In4GaP5 (R3m)

In4GaP5 was derived from In4GaSb5 (R3m; itself made from InSb by substitution) by replacing Sb by P.

How was it computed?
Structure relaxed by PBE in a DFT program. Relaxed separately: the machine-learned potential PET-MAD-S 1.6.

Computing times, on virtual CPUs of a shared Intel Xeon (Granite Rapids) server
Method | k-points | One run
PBE | 7×7×7 | 2.8 min on 1 CPU
PET-MAD-S 1.6 | n/a | under 1 s on 1 CPU
One run is the wall time to compute the 10-atom cell from scratch, at fixed geometry with those k-points, plus any analysis of its bands, orbitals and charges, which differs between methods.

The formation energy's elemental references include orthorhombic P.

Where are the atoms?
The crystal is trigonal (R3m). Its primitive cell in POSCAR format:
In4GaP5
1.0
-2.076 3.5957 0
2.076 3.5957 0
-2.076 -1.1986 -16.9743
Ga In P
1 4 5
Direct
0.8002 0.3995 0.5993
0.0008 0.9985 0.9977
0.4022 0.1956 0.7933
0.1979 0.6042 0.4064
0.5993 0.8014 0.2021
0.0513 0.8974 0.8462
0.453 0.094 0.6411
0.8471 0.3058 0.4587
0.2484 0.5032 0.2548
0.6498 0.7003 0.0505

In has 4 P at 2.56 to 2.58 Å; Ga has 4 P at 2.39 to 2.50 Å.

What does the calculation predict?
Property | PBE | PET-MAD-S 1.6
Band gap (eV) | 0.37 | n/a
Formation energy (eV/atom) | −0.258 | −0.382
Volume per atom (Å³) | 25.34 | 24.62
Bulk modulus (GPa) | n/a | 67
Harmonic-mean electron mass (m_e) | 0.046 | n/a
Harmonic-mean hole mass (m_e) | 0.11 | n/a

In PBE the gap is direct; the valence edge is mainly P p; the conduction edge is mainly P s, Ga s and In s.

What is known of its stability?
At 0 K, PET-MAD-S 1.6 finds no imaginary vibration in a supercell of 40 atoms.